Relaxed structures: La4GaSn3

In La4GaSn3, one Sn atom in 12 (site 2 of 3) was replaced by Zn or Pb. All runs used one cell of 32 atoms, in which the atoms and the lattice relaxed.

Zn substituting for Sn (site 2 of 3) in La4GaSn3 (Pmm2), 1 in 12, relaxed in r2SCAN:
{"group": "Fmm2", "cell": {"a": 9.57, "b": 17.63, "c": 23.676}, "sites": [["Ga", "8c", 0, 0.1245, 0.5143], ["Ga", "8c", 0, 0.1246, 0.0146], ["La", "4a", 0, 0, 0.2325], ["La", "4a", 0, 0, 0.7337], ["La", "8b", 0.25, 0.25, 0.4858], ["La", "8c", 0, 0.1238, 0.3748], ["La", "8c", 0, 0.1252, 0.875], ["La", "8c", 0, 0.249, 0.7338], ["La", "8d", 0.2488, 0, 0.9874], ["La", "16e", 0.2428, 0.1222, 0.118], ["Sn", "4a", 0, 0, 0.59], ["Sn", "8b", 0.25, 0.25, 0.3455], ["Sn", "8c", 0, 0.2478, 0.5904], ["Sn", "8d", 0.2496, 0, 0.8468], ["Sn", "16e", 0.2491, 0.1247, 0.2592], ["Zn", "4a", 0, 0, 0.082]]}

Zn substituting for Sn (site 2 of 3) in La4GaSn3 (Pmm2), 1 in 12, relaxed in PBEsol:
{"group": "Fmm2", "cell": {"a": 9.408, "b": 17.363, "c": 23.383}, "sites": [["Ga", "8c", 0, 0.1244, 0.5138], ["Ga", "8c", 0, 0.1247, 0.0148], ["La", "4a", 0, 0, 0.2313], ["La", "4a", 0, 0, 0.7328], ["La", "8b", 0.25, 0.25, 0.4855], ["La", "8c", 0, 0.1239, 0.3757], ["La", "8c", 0, 0.1249, 0.8759], ["La", "8c", 0, 0.249, 0.7332], ["La", "8d", 0.249, 0, 0.9865], ["La", "16e", 0.242, 0.1222, 0.1185], ["Sn", "4a", 0, 0, 0.5904], ["Sn", "8b", 0.25, 0.25, 0.3452], ["Sn", "8c", 0, 0.2471, 0.5908], ["Sn", "8d", 0.2497, 0, 0.8457], ["Sn", "16e", 0.249, 0.1247, 0.2598], ["Zn", "4a", 0, 0, 0.0819]]}

Zn substituting for Sn (site 2 of 3) in La4GaSn3 (Pmm2), 1 in 12, relaxed in HSE06:
{"group": "Fmm2", "cell": {"a": 9.556, "b": 17.559, "c": 23.718}, "sites": [["Ga", "8c", 0, 0.1241, 0.7642], ["Ga", "8c", 0, 0.1246, 0.2644], ["La", "4a", 0, 0, 0.4831], ["La", "4a", 0, 0, 0.9834], ["La", "8b", 0.25, 0.25, 0.2355], ["La", "8c", 0, 0.1236, 0.6243], ["La", "8c", 0, 0.1252, 0.1245], ["La", "8c", 0, 0.2492, 0.9838], ["La", "8d", 0.2499, 0, 0.7363], ["La", "16e", 0.2442, 0.1231, 0.3691], ["Sn", "4a", 0, 0, 0.8401], ["Sn", "8b", 0.25, 0.25, 0.0952], ["Sn", "8c", 0, 0.2482, 0.8404], ["Sn", "8d", 0.2495, 0, 0.0959], ["Sn", "16e", 0.2494, 0.1248, 0.5099], ["Zn", "4a", 0, 0, 0.3321]]}

Pb substituting for Sn (site 2 of 3) in La4GaSn3 (Pmm2), 1 in 12, relaxed in r2SCAN:
{"group": "Fmm2", "cell": {"a": 9.617, "b": 17.636, "c": 23.773}, "sites": [["Ga", "8c", 0, 0.1249, 0.5128], ["Ga", "8c", 0, 0.1263, 0.0119], ["La", "4a", 0, 0, 0.2357], ["La", "4a", 0, 0, 0.7343], ["La", "8b", 0.25, 0.25, 0.485], ["La", "8c", 0, 0.1252, 0.8745], ["La", "8c", 0, 0.1252, 0.3748], ["La", "8c", 0, 0.25, 0.234], ["La", "8d", 0.2498, 0, 0.4854], ["La", "16e", 0.2486, 0.1258, 0.6191], ["Pb", "4a", 0, 0, 0.0919], ["Sn", "4a", 0, 0, 0.5899], ["Sn", "8b", 0.25, 0.25, 0.3455], ["Sn", "8c", 0, 0.2497, 0.0894], ["Sn", "8d", 0.2498, 0, 0.8461], ["Sn", "16e", 0.2499, 0.125, 0.7592]]}

Pb substituting for Sn (site 2 of 3) in La4GaSn3 (Pmm2), 1 in 12, relaxed in PBEsol:
{"group": "Fmm2", "cell": {"a": 9.459, "b": 17.391, "c": 23.475}, "sites": [["Ga", "8c", 0, 0.1249, 0.5128], ["Ga", "8c", 0, 0.1261, 0.0118], ["La", "4a", 0, 0, 0.2352], ["La", "4a", 0, 0, 0.7337], ["La", "8b", 0.25, 0.25, 0.4846], ["La", "8c", 0, 0.1251, 0.8751], ["La", "8c", 0, 0.1252, 0.3754], ["La", "8c", 0, 0.2499, 0.2334], ["La", "8d", 0.2497, 0, 0.485], ["La", "16e", 0.2484, 0.1259, 0.6194], ["Pb", "4a", 0, 0, 0.0921], ["Sn", "4a", 0, 0, 0.5902], ["Sn", "8b", 0.25, 0.25, 0.3451], ["Sn", "8c", 0, 0.2496, 0.0896], ["Sn", "8d", 0.2498, 0, 0.8455], ["Sn", "16e", 0.2498, 0.125, 0.7596]]}

Pb substituting for Sn (site 2 of 3) in La4GaSn3 (Pmm2), 1 in 12, relaxed in HSE06:
{"group": "Fmm2", "cell": {"a": 9.594, "b": 17.57, "c": 23.761}, "sites": [["Ga", "8c", 0, 0.125, 0.5128], ["Ga", "8c", 0, 0.1262, 0.0119], ["La", "4a", 0, 0, 0.2354], ["La", "4a", 0, 0, 0.7341], ["La", "8b", 0.25, 0.25, 0.4848], ["La", "8c", 0, 0.1251, 0.8743], ["La", "8c", 0, 0.1252, 0.3746], ["La", "8c", 0, 0.25, 0.2339], ["La", "8d", 0.2496, 0, 0.4851], ["La", "16e", 0.2486, 0.1258, 0.6196], ["Pb", "4a", 0, 0, 0.0918], ["Sn", "4a", 0, 0, 0.59], ["Sn", "8b", 0.25, 0.25, 0.3451], ["Sn", "8c", 0, 0.2497, 0.0894], ["Sn", "8d", 0.2499, 0, 0.8456], ["Sn", "16e", 0.2499, 0.125, 0.7597]]}

Pb substituting for Sn (site 2 of 3) in La4GaSn3 (Pmm2), 1 in 12, relaxed in HISS:
{"group": "Fmm2", "cell": {"a": 9.607, "b": 17.54, "c": 23.733}, "sites": [["Ga", "8c", 0, 0.125, 0.5132], ["Ga", "8c", 0, 0.1262, 0.0123], ["La", "4a", 0, 0, 0.2353], ["La", "4a", 0, 0, 0.7341], ["La", "8b", 0.25, 0.25, 0.4849], ["La", "8c", 0, 0.1251, 0.8742], ["La", "8c", 0, 0.1252, 0.3745], ["La", "8c", 0, 0.25, 0.7339], ["La", "8d", 0.2497, 0, 0.4852], ["La", "16e", 0.2487, 0.1257, 0.6196], ["Pb", "4a", 0, 0, 0.0914], ["Sn", "4a", 0, 0, 0.5897], ["Sn", "8b", 0.25, 0.25, 0.3448], ["Sn", "8c", 0, 0.2497, 0.0891], ["Sn", "8d", 0.2499, 0, 0.8452], ["Sn", "16e", 0.2499, 0.125, 0.7601]]}
